Relaxed structures: TiSiC2

The Si and Ti atoms of TiSiC2 were arranged in different patterns on the sites that they share. All patterns used one cell of 16 atoms with 8 of these sites, and the atoms and the lattice relaxed.

TiSiC2 (P3m1), P3m1 order with 25% unlike pairs, relaxed in PBE (Quantum ESPRESSO):
{"group": "P3m1", "cell": {"a": 3.199, "c": 10.651}, "sites": [["C", "1a", 0, 0, 0.7504], ["C", "1b", "1/3", "2/3", 0.5158], ["C", "1b", "1/3", "2/3", 0.9853], ["C", "1c", "2/3", "1/3", 0.2504], ["Si", "1a", 0, 0, 0.9316], ["Si", "1b", "1/3", "2/3", 0.6941], ["Ti", "1b", "1/3", "2/3", 0.1818], ["Ti", "1c", "2/3", "1/3", 0.4425]]}

TiSiC2 (P3m1), P3m1 order with 38% unlike pairs, relaxed in PBE (Quantum ESPRESSO):
{"group": "P3m1", "cell": {"a": 3.196, "c": 21.369}, "sites": [["C", "1a", 0, 0, 0.3758], ["C", "1a", 0, 0, 0.8742], ["C", "1b", "1/3", "2/3", 0.0086], ["C", "1b", "1/3", "2/3", 0.259], ["C", "1b", "1/3", "2/3", 0.4929], ["C", "1b", "1/3", "2/3", 0.7578], ["C", "1c", "2/3", "1/3", 0.1249], ["C", "1c", "2/3", "1/3", 0.6252], ["Si", "1a", 0, 0, 0.4662], ["Si", "1b", "1/3", "2/3", 0.098], ["Si", "1b", "1/3", "2/3", 0.3478], ["Si", "1b", "1/3", "2/3", 0.8474], ["Ti", "1a", 0, 0, 0.9717], ["Ti", "1b", "1/3", "2/3", 0.5909], ["Ti", "1c", "2/3", "1/3", 0.2225], ["Ti", "1c", "2/3", "1/3", 0.7209]]}
